Relaxed structures: SnSiO4

Biaxial strain was applied to SnSiO4 in the (100) plane. Positive strain is tensile. Indices refer to the conventional cell of the ordered crystal (Pmn21). The atoms and the rest of the lattice relaxed, so that the only stress is the imposed one.

SnSiO4 (Pmn21), relaxed in PBEsol (VASP):
{"group": "Pmn2_1", "cell": {"a": 2.963, "b": 9.105, "c": 4.429}, "sites": [["O", "2a", 0, 0.2513, 0.7291], ["O", "2a", 0, 0.4631, 0.2933], ["O", "2a", 0, 0.8056, 0.6745], ["O", "2a", 0, 0.9783, 0.2986], ["Si", "2a", 0, 0.1084, 0], ["Sn", "2a", 0, 0.6438, 0.0045]]}

SnSiO4 (Pmn21), relaxed in LDA (SIESTA):
{"group": "Pmn2_1", "cell": {"a": 2.97, "b": 9.093, "c": 4.376}, "sites": [["O", "2a", 0, 0.2522, 0.7352], ["O", "2a", 0, 0.4592, 0.2846], ["O", "2a", 0, 0.8088, 0.6784], ["O", "2a", 0, 0.9767, 0.2959], ["Si", "2a", 0, 0.1074, 0.0008], ["Sn", "2a", 0, 0.6449, 0.0051]]}

SnSiO4 (Pmn21), -0.75% biaxial strain in the (100) plane, relaxed in PBEsol (VASP):
{"group": "Pmn2_1", "cell": {"a": 2.979, "b": 9.036, "c": 4.396}, "sites": [["O", "2a", 0, 0.2515, 0.7295], ["O", "2a", 0, 0.4631, 0.2934], ["O", "2a", 0, 0.8054, 0.675], ["O", "2a", 0, 0.9782, 0.2974], ["Si", "2a", 0, 0.1086, 0.9998], ["Sn", "2a", 0, 0.6436, 0.0049]]}

SnSiO4 (Pmn21), -0.75% biaxial strain in the (100) plane, relaxed in LDA (SIESTA):
{"group": "Pmn2_1", "cell": {"a": 2.985, "b": 9.025, "c": 4.343}, "sites": [["O", "2a", 0, 0.2527, 0.7362], ["O", "2a", 0, 0.4588, 0.2839], ["O", "2a", 0, 0.8088, 0.6793], ["O", "2a", 0, 0.9764, 0.2944], ["Si", "2a", 0, 0.1076, 0.0006], ["Sn", "2a", 0, 0.6447, 0.0056]]}

SnSiO4 (Pmn21), +0.75% biaxial strain in the (100) plane, relaxed in PBEsol (VASP):
{"group": "Pmn2_1", "cell": {"a": 2.948, "b": 9.173, "c": 4.463}, "sites": [["O", "2a", 0, 0.2511, 0.7286], ["O", "2a", 0, 0.4631, 0.2935], ["O", "2a", 0, 0.8058, 0.674], ["O", "2a", 0, 0.9783, 0.2998], ["Si", "2a", 0, 0.1083, 0.0001], ["Sn", "2a", 0, 0.6439, 0.0041]]}

SnSiO4 (Pmn21), +0.75% biaxial strain in the (100) plane, relaxed in LDA (SIESTA):
{"group": "Pmn2_1", "cell": {"a": 2.955, "b": 9.162, "c": 4.409}, "sites": [["O", "2a", 0, 0.2517, 0.7341], ["O", "2a", 0, 0.4595, 0.2855], ["O", "2a", 0, 0.8088, 0.6775], ["O", "2a", 0, 0.977, 0.2973], ["Si", "2a", 0, 0.1073, 0.0009], ["Sn", "2a", 0, 0.6451, 0.0046]]}

SnSiO4 (Pmn21), +1.5% biaxial strain in the (100) plane, relaxed in PBEsol (VASP):
{"group": "Pmn2_1", "cell": {"a": 2.934, "b": 9.241, "c": 4.496}, "sites": [["O", "2a", 0, 0.251, 0.728], ["O", "2a", 0, 0.4631, 0.2938], ["O", "2a", 0, 0.8062, 0.6733], ["O", "2a", 0, 0.9783, 0.301], ["Si", "2a", 0, 0.1081, 0.0002], ["Sn", "2a", 0, 0.6441, 0.0037]]}

SnSiO4 (Pmn21), +1.5% biaxial strain in the (100) plane, relaxed in LDA (SIESTA):
{"group": "Pmn2_1", "cell": {"a": 2.942, "b": 9.23, "c": 4.441}, "sites": [["O", "2a", 0, 0.2513, 0.7332], ["O", "2a", 0, 0.4597, 0.2862], ["O", "2a", 0, 0.8089, 0.6766], ["O", "2a", 0, 0.9772, 0.2988], ["Si", "2a", 0, 0.1071, 0.0011], ["Sn", "2a", 0, 0.6453, 0.0042]]}

SnSiO4 (Pmn21), +1.5% biaxial strain in the (100) plane, other dimensions held, relaxed in PBEsol (VASP):
{"group": "Pmn2_1", "cell": {"a": 2.963, "b": 9.241, "c": 4.496}, "sites": [["O", "2a", 0, 0.2509, 0.7274], ["O", "2a", 0, 0.4633, 0.2972], ["O", "2a", 0, 0.806, 0.6723], ["O", "2a", 0, 0.9784, 0.2993], ["Si", "2a", 0, 0.1082, 0.9997], ["Sn", "2a", 0, 0.6442, 0.0042]]}

SnSiO4 (Pmn21), +1.5% biaxial strain in the (100) plane, other dimensions held, relaxed in LDA (SIESTA):
{"group": "Pmn2_1", "cell": {"a": 2.97, "b": 9.23, "c": 4.441}, "sites": [["O", "2a", 0, 0.2509, 0.732], ["O", "2a", 0, 0.4605, 0.291], ["O", "2a", 0, 0.8086, 0.6751], ["O", "2a", 0, 0.9775, 0.2972], ["Si", "2a", 0, 0.1072, 0.0003], ["Sn", "2a", 0, 0.6454, 0.0045]]}
